Relaxed structures: ZrNF

Films of ZrNF with (001) faces were cut to different thicknesses. Each has the bulk's composition, and bare surfaces. Indices refer to the conventional cell of the ordered crystal (P21/c). The in-plane lattice was held at the bulk's, and all atoms relaxed.

ZrNF (P21/c), relaxed in PBEsol (VASP):
{"group": "P2_1/c", "cell": {"a": 5.355, "b": 5.297, "c": 5.369, "beta": 100.27}, "sites": [["F", "4e", 0.0492, 0.6718, 0.3428], ["N", "4e", 0.4619, 0.2473, 0.4912], ["Zr", "4e", 0.3204, 0.5224, 0.7143]]}

The (001) surface of ZrNF (P21/c), 5.3 Å film, relaxed in PBEsol (VASP):
12
Lattice="5.3546 0 0 0 5.2973 0 0 0 17.9049" pbc="T T F"
F 4.927 4.813 6.628
Zr 2.916 0.036 6.87
N 1.625 1.268 7.62
N 2.044 3.901 7.693
F 3.966 0.774 8.626
Zr 0.586 5.1 8.718
Zr 2.37 2.451 9.187
F 4.344 3.422 9.279
N 0.911 1.252 10.211
N 1.33 3.916 10.285
Zr 0.039 2.685 11.035
F 3.383 2.165 11.277

The (001) surface of ZrNF (P21/c), 7.9 Å film, relaxed in PBEsol (VASP):
18
Lattice="5.3546 0 0 0 5.2973 0 0 0 20.5462" pbc="T T F"
F 4.941 4.878 6.654
Zr 2.928 0.114 6.866
N 1.639 1.355 7.606
N 2.056 3.989 7.705
F 4.002 0.893 8.591
Zr 0.604 5.194 8.74
Zr 2.418 2.523 9.17
F 4.362 3.521 9.388
N 1.043 1.305 10.238
N 1.432 3.992 10.308
F 3.468 1.776 11.158
Zr 0.058 2.774 11.376
Zr 1.872 0.103 11.806
F 3.829 4.404 11.955
N 0.42 1.309 12.841
N 0.837 3.943 12.94
Zr 4.903 5.183 13.68
F 2.889 0.419 13.892

The (001) surface of ZrNF (P21/c), 10.6 Å film, relaxed in PBEsol (VASP):
24
Lattice="5.3546 0 0 0 5.2973 0 0 0 23.1875" pbc="T T F"
F 4.943 4.827 6.657
Zr 2.929 0.072 6.864
N 1.64 1.311 7.604
N 2.06 3.946 7.705
F 4.008 0.856 8.583
Zr 0.605 5.149 8.74
Zr 2.423 2.484 9.167
F 4.366 3.485 9.409
N 1.049 1.264 10.233
N 1.44 3.947 10.312
F 3.496 1.717 11.139
Zr 0.075 2.726 11.4
Zr 1.921 0.077 11.788
F 3.855 4.366 12.048
N 0.556 1.299 12.875
N 0.947 3.912 12.954
F 2.985 0.836 13.778
Zr 4.928 5.132 14.02
Zr 1.39 2.5 14.447
F 3.342 3.505 14.605
N 5.29 1.298 15.482
N 0.356 3.959 15.583
Zr 4.421 2.721 16.324
F 2.408 2.178 16.53
